Relaxed structures: Sn2GeSe6

Sheets with different numbers of (0001) layers were taken from layered Sn2GeSe6, stacked as in the bulk. Each sheet stands free in vacuum, and its atoms and in-plane lattice relaxed.

A sheet of Sn2GeSe6 (P-31m), 1 layer, relaxed in PBE+D3(BJ):
9
Lattice="6.4981 0 0 -3.249 5.6275 0 0 0 16.1291" pbc="T T F"
Se 2.061 0 6.496
Se -1.031 1.785 6.496
Se 2.218 3.842 6.496
Ge 0 0 8.065
Sn 3.249 1.876 8.065
Sn 0 3.752 8.065
Se 4.437 0 9.633
Se 1.031 1.785 9.633
Se -2.218 3.842 9.633

A sheet of Sn2GeSe6 (P-31m), 2 layers, relaxed in PBE+D3(BJ):
18
Lattice="6.5111 0 0 -3.2555 5.6387 0 0 0 22.1523" pbc="T T F"
Se 2.058 0 6.51
Se -1.029 1.782 6.51
Se 2.227 3.857 6.51
Ge 0 0 8.078
Sn 3.256 1.88 8.072
Sn 0 3.759 8.072
Se 4.431 0 9.641
Se 1.04 1.802 9.641
Se -2.215 3.837 9.641
Se 2.081 0 12.512
Se -1.04 1.802 12.512
Se 2.215 3.837 12.512
Ge 0 0 14.074
Sn 3.256 1.88 14.081
Sn 0 3.759 14.081
Se 4.453 0 15.642
Se 1.029 1.782 15.642
Se -2.227 3.857 15.642

A sheet of Sn2GeSe6 (P-31m), 3 layers, relaxed in PBE+D3(BJ):
27
Lattice="6.5122 0 0 -3.2561 5.6397 0 0 0 28.1754" pbc="T T F"
Se 2.058 0 6.494
Se -1.029 1.782 6.494
Se 2.227 3.857 6.494
Ge 0 0 8.063
Sn 3.256 1.88 8.057
Sn 0 3.76 8.057
Se 4.432 0 9.626
Se 1.04 1.802 9.626
Se -2.216 3.838 9.626
Se 2.073 0 12.523
Se -1.036 1.795 12.523
Se 2.22 3.845 12.523
Ge 0 0 14.088
Sn 3.256 1.88 14.088
Sn 0 3.76 14.088
Se 4.44 0 15.653
Se 1.036 1.795 15.653
Se -2.22 3.845 15.653
Se 2.081 0 18.55
Se -1.04 1.802 18.55
Se 2.216 3.838 18.55
Ge 0 0 20.113
Sn 3.256 1.88 20.119
Sn 0 3.76 20.119
Se 4.454 0 21.681
Se 1.029 1.782 21.681
Se -2.227 3.857 21.681
